Computed properties of Hf6ZnAl5 (Cmmm)

This crystal was derived from Sc6ZnAl5 (Cmmm) by replacing Sc by Hf.

The geometry is from r2SCAN (VASP, 500 eV cutoff) under symmetry constraints. Single-point runs followed with BEEF-vdW (VASP). Values from PBEsol (VASP) and the machine-learned potential PET-OMat-S follow a separate relaxation.

Computing times, on virtual CPUs of a shared Intel Xeon server
Method | k-points | One run
r2SCAN (VASP) | 7×7×5 | not given
r2SCAN (GPAW) | 7×7×5 | 9.7 min on 8 CPUs
PBEsol (VASP) | 7×7×5 | not given
BEEF-vdW (VASP) | 7×7×5 | not given
PET-OMat-S | n/a | under 1 s on 1 CPU
One run is the wall time to compute the 12-atom cell from scratch, at fixed geometry with those k-points, plus any analysis of its bands, orbitals and charges, which differs between methods.

The cell's proportions changed by 36% as it relaxed. BEEF-vdW is a GGA with nonlocal correlation for dispersion forces, fitted with surface chemistry in mind. The density of states is a broadened average over interpolated bands, and can be 20% or more from the value at the Fermi level itself.

The crystal is orthorhombic (Cmmm). Its primitive cell in extended XYZ format, in Å:
12
Lattice="2.1202 -6.3624 0 2.1202 6.3624 0 0 0 8.1841" pbc="T T T"
Al 2.12 0 4.092
Al 2.12 -4.23 0
Al 2.12 4.23 0
Al 2.12 -4.249 4.092
Al 2.12 4.249 4.092
Hf 0 0 2.027
Hf 0 0 6.157
Hf 2.12 -2.119 2.037
Hf 2.12 2.119 6.147
Hf 2.12 2.119 2.037
Hf 2.12 -2.119 6.147
Zn 2.12 0 0

Property | r2SCAN | PBEsol | PET-OMat-S | BEEF-vdW
Formation energy (eV/atom) | −0.350 | −0.329 | −0.316 | n/a
Volume per atom (Å³) | 18.40 | 18.12 | 18.70 | n/a
Bulk modulus (GPa) | n/a | n/a | 102 | n/a
Density of states within 0.4 eV of E_F (states/eV per atom) | 0.68 | 0.74 | n/a | 0.74

It has no band gap in r2SCAN, and the states at the Fermi level are mainly Hf d.

At 0 K, PET-OMat-S finds no imaginary vibration in a supercell of 48 atoms.